Relaxed structures: Ru4Co

The outermost plane of Ru on both faces of a (0001) film of Ru4Co was replaced by Fe, Cu or Ir. The film has 5 atoms in its cell. They relaxed, at the in-plane lattice that an earlier step gave it.

A (0001) film of Ru4Co, about 11 Å thick ({111} on the underlying cubic axes), spin-polarized, relaxed in PBEsol (Quantum ESPRESSO):
5
Lattice="2.6404 0 0 -1.3202 2.2867 0 0 0 21.4685" pbc="T T F"
Ru 0 0 6.585
Ru 1.32 0.762 8.654
Co 0 1.524 10.734
Ru 0 0 12.814
Ru 1.32 0.762 14.884

A (0001) film of Ru4Co, about 11 Å thick ({111} on the underlying cubic axes), spin-polarized, relaxed in LDA (our DFT code):
5
Lattice="2.6404 0 0 -1.3202 2.2867 0 0 0 21.4685" pbc="T T F"
Ru 0 0 6.64
Ru 1.32 0.762 8.693
Co 0 1.524 10.734
Ru 0 0 12.776
Ru 1.32 0.762 14.828

A (0001) film of Ru4Co, about 11 Å thick ({111} on the underlying cubic axes), spin-polarized, relaxed in r2SCAN (our DFT code):
5
Lattice="2.6404 0 0 -1.3202 2.2867 0 0 0 21.4685" pbc="T T F"
Ru 0 0 6.531
Ru 1.32 0.762 8.609
Co 0 1.524 10.734
Ru 0 0 12.859
Ru 1.32 0.762 14.938

A (0001) film of Ru4Co, about 11 Å thick ({111} on the underlying cubic axes), with Fe for the outermost Ru, spin-polarized, relaxed in PBEsol (Quantum ESPRESSO) (doubtful):
5
Lattice="2.6404 0 0 -1.3202 2.2867 0 0 0 21.2922" pbc="T T F"
Fe 0 0 6.546
Ru 1.32 0.762 8.606
Co 0 1.524 10.646
Ru 0 0 12.686
Fe 1.32 0.762 14.746

A (0001) film of Ru4Co, about 11 Å thick ({111} on the underlying cubic axes), with Fe for the outermost Ru, spin-polarized, relaxed in LDA (our DFT code) (doubtful):
5
Lattice="2.6404 0 0 -1.3202 2.2867 0 0 0 21.2922" pbc="T T F"
Fe 0 0 6.667
Ru 1.32 0.762 8.598
Co 0 1.524 10.646
Ru 0 0 12.694
Fe 1.32 0.762 14.625

A (0001) film of Ru4Co, about 11 Å thick ({111} on the underlying cubic axes), with Fe for the outermost Ru, spin-polarized, relaxed in r2SCAN (our DFT code) (doubtful):
5
Lattice="2.6404 0 0 -1.3202 2.2867 0 0 0 21.2922" pbc="T T F"
Fe 0 0 6.356
Ru 1.32 0.762 8.557
Co 0 1.524 10.646
Ru 0 0 12.735
Fe 1.32 0.762 14.936

A (0001) film of Ru4Co, about 11 Å thick ({111} on the underlying cubic axes), with Cu for the outermost Ru, spin-polarized, relaxed in PBEsol (Quantum ESPRESSO):
5
Lattice="2.6404 0 0 -1.3202 2.2867 0 0 0 21.2922" pbc="T T F"
Cu 0 0 6.524
Ru 1.32 0.762 8.646
Co 0 1.524 10.646
Ru 0 0 12.647
Cu 1.32 0.762 14.768

A (0001) film of Ru4Co, about 11 Å thick ({111} on the underlying cubic axes), with Cu for the outermost Ru, spin-polarized, relaxed in LDA (our DFT code) (doubtful):
5
Lattice="2.6404 0 0 -1.3202 2.2867 0 0 0 21.2922" pbc="T T F"
Cu 0 0 6.593
Ru 1.32 0.762 8.677
Co 0 1.524 10.646
Ru 0 0 12.615
Cu 1.32 0.762 14.699

A (0001) film of Ru4Co, about 11 Å thick ({111} on the underlying cubic axes), with Cu for the outermost Ru, spin-polarized, relaxed in r2SCAN (our DFT code) (doubtful):
5
Lattice="2.6404 0 0 -1.3202 2.2867 0 0 0 21.2922" pbc="T T F"
Cu 0 0 6.444
Ru 1.32 0.762 8.579
Co 0 1.524 10.646
Ru 0 0 12.713
Cu 1.32 0.762 14.848

A (0001) film of Ru4Co, about 11 Å thick ({111} on the underlying cubic axes), with Ir for the outermost Ru, spin-polarized, relaxed in PBEsol (Quantum ESPRESSO):
5
Lattice="2.6404 0 0 -1.3202 2.2867 0 0 0 21.2922" pbc="T T F"
Ir 0 0 6.448
Ru 1.32 0.762 8.595
Co 0 1.524 10.646
Ru 0 0 12.698
Ir 1.32 0.762 14.844

A (0001) film of Ru4Co, about 11 Å thick ({111} on the underlying cubic axes), with Ir for the outermost Ru, spin-polarized, relaxed in LDA (our DFT code) (doubtful):
5
Lattice="2.6404 0 0 -1.3202 2.2867 0 0 0 21.2922" pbc="T T F"
Ir 0 0 6.504
Ru 1.32 0.762 8.633
Co 0 1.524 10.646
Ru 0 0 12.659
Ir 1.32 0.762 14.788

A (0001) film of Ru4Co, about 11 Å thick ({111} on the underlying cubic axes), with Ir for the outermost Ru, spin-polarized, relaxed in r2SCAN (our DFT code) (doubtful):
5
Lattice="2.6404 0 0 -1.3202 2.2867 0 0 0 21.2922" pbc="T T F"
Ir 0 0 6.395
Ru 1.32 0.762 8.554
Co 0 1.524 10.646
Ru 0 0 12.738
Ir 1.32 0.762 14.897
